Relaxed structures: Ti4Si2CN

In Ti4Si2CN, every Ti atom was replaced by Zr or Mo. Each began in the structure of Ti4Si2CN, and the atoms and the lattice relaxed within its symmetry.

Ti4Si2CN (P-3m1), relaxed in PBEsol (our DFT code):
{"group": "P-3m1", "cell": {"a": 2.986, "c": 12.748}, "sites": [["C", "1a", 0, 0, 0], ["N", "1b", 0, 0, 0.5], ["Si", "2d", "1/3", "2/3", 0.7488], ["Ti", "2d", "1/3", "2/3", 0.0925], ["Ti", "2d", "1/3", "2/3", 0.4094]]}

Ti4Si2CN (P-3m1), relaxed in LDA (VASP):
{"group": "P-3m1", "cell": {"a": 2.967, "c": 12.665}, "sites": [["C", "1a", 0, 0, 0], ["N", "1b", 0, 0, 0.5], ["Si", "2d", "1/3", "2/3", 0.7488], ["Ti", "2d", "1/3", "2/3", 0.0926], ["Ti", "2d", "1/3", "2/3", 0.4095]]}

Ti4Si2CN (P-3m1), relaxed in HISS (our DFT code):
{"group": "P-3m1", "cell": {"a": 2.978, "c": 12.707}, "sites": [["C", "1a", 0, 0, 0], ["N", "1b", 0, 0, 0.5], ["Si", "2d", "1/3", "2/3", 0.7492], ["Ti", "2d", "1/3", "2/3", 0.0921], ["Ti", "2d", "1/3", "2/3", 0.4087]]}

Zr4Si2CN (P-3m1), relaxed in PBEsol (our DFT code):
{"group": "P-3m1", "cell": {"a": 3.253, "c": 13.48}, "sites": [["C", "1a", 0, 0, 0], ["N", "1b", 0, 0, 0.5], ["Si", "2d", "1/3", "2/3", 0.7485], ["Zr", "2d", "1/3", "2/3", 0.096], ["Zr", "2d", "1/3", "2/3", 0.4068]]}

Zr4Si2CN (P-3m1), relaxed in LDA (VASP):
{"group": "P-3m1", "cell": {"a": 3.239, "c": 13.418}, "sites": [["C", "1a", 0, 0, 0], ["N", "1b", 0, 0, 0.5], ["Si", "2d", "1/3", "2/3", 0.7485], ["Zr", "2d", "1/3", "2/3", 0.096], ["Zr", "2d", "1/3", "2/3", 0.4069]]}

Zr4Si2CN (P-3m1), relaxed in HISS (our DFT code):
{"group": "P-3m1", "cell": {"a": 3.265, "c": 13.451}, "sites": [["C", "1a", 0, 0, 0], ["N", "1b", 0, 0, 0.5], ["Si", "2d", "1/3", "2/3", 0.7482], ["Zr", "2d", "1/3", "2/3", 0.0958], ["Zr", "2d", "1/3", "2/3", 0.4058]]}

Mo4Si2CN (P-3m1), relaxed in PBEsol (our DFT code):
{"group": "P-3m1", "cell": {"a": 3.029, "c": 12.517}, "sites": [["C", "1a", 0, 0, 0], ["Mo", "2d", "1/3", "2/3", 0.0939], ["Mo", "2d", "1/3", "2/3", 0.4043], ["N", "1b", 0, 0, 0.5], ["Si", "2d", "1/3", "2/3", 0.7499]]}

Mo4Si2CN (P-3m1), relaxed in LDA (VASP):
{"group": "P-3m1", "cell": {"a": 3.024, "c": 12.435}, "sites": [["C", "1a", 0, 0, 0], ["Mo", "2d", "1/3", "2/3", 0.094], ["Mo", "2d", "1/3", "2/3", 0.405], ["N", "1b", 0, 0, 0.5], ["Si", "2d", "1/3", "2/3", 0.7497]]}

Mo4Si2CN (P-3m1), relaxed in HSE06 (our DFT code):
{"group": "P-3m1", "cell": {"a": 3.049, "c": 12.346}, "sites": [["C", "1a", 0, 0, 0], ["Mo", "2d", "1/3", "2/3", 0.0933], ["Mo", "2d", "1/3", "2/3", 0.4049], ["N", "1b", 0, 0, 0.5], ["Si", "2d", "1/3", "2/3", 0.7492]]}

Mo4Si2CN (P-3m1), relaxed in HISS (our DFT code):
{"group": "P-3m1", "cell": {"a": 3.031, "c": 12.313}, "sites": [["C", "1a", 0, 0, 0], ["Mo", "2d", "1/3", "2/3", 0.0934], ["Mo", "2d", "1/3", "2/3", 0.4021], ["N", "1b", 0, 0, 0.5], ["Si", "2d", "1/3", "2/3", 0.7498]]}

Zr4Si2CN (P-3m1), held on the lattice of Ti4Si2CN, relaxed in PBEsol (our DFT code):
{"group": "P-3m1", "cell": {"a": 2.986, "c": 12.748}, "sites": [["C", "1a", 0, 0, 0], ["N", "1b", 0, 0, 0.5], ["Si", "2d", "1/3", "2/3", 0.7492], ["Zr", "2d", "1/3", "2/3", 0.0997], ["Zr", "2d", "1/3", "2/3", 0.4025]]}

Zr4Si2CN (P-3m1), held on the lattice of Ti4Si2CN, relaxed in LDA (VASP):
{"group": "P-3m1", "cell": {"a": 2.967, "c": 12.667}, "sites": [["C", "1a", 0, 0, 0], ["N", "1b", 0, 0, 0.5], ["Si", "2d", "1/3", "2/3", 0.7492], ["Zr", "2d", "1/3", "2/3", 0.0999], ["Zr", "2d", "1/3", "2/3", 0.4024]]}

Zr4Si2CN (P-3m1), held on the lattice of Ti4Si2CN, relaxed in r2SCAN-L (VASP):
{"group": "P-3m1", "cell": {"a": 3.021, "c": 12.748}, "sites": [["C", "1a", 0, 0, 0], ["N", "1b", 0, 0, 0.5], ["Si", "2d", "1/3", "2/3", 0.7491], ["Zr", "2d", "1/3", "2/3", 0.1002], ["Zr", "2d", "1/3", "2/3", 0.4017]]}

Zr4Si2CN (P-3m1), held on the lattice of Ti4Si2CN, relaxed in HISS (our DFT code):
{"group": "P-3m1", "cell": {"a": 2.978, "c": 12.706}, "sites": [["C", "1a", 0, 0, 0], ["N", "1b", 0, 0, 0.5], ["Si", "2d", "1/3", "2/3", 0.7492], ["Zr", "2d", "1/3", "2/3", 0.0994], ["Zr", "2d", "1/3", "2/3", 0.4017]]}
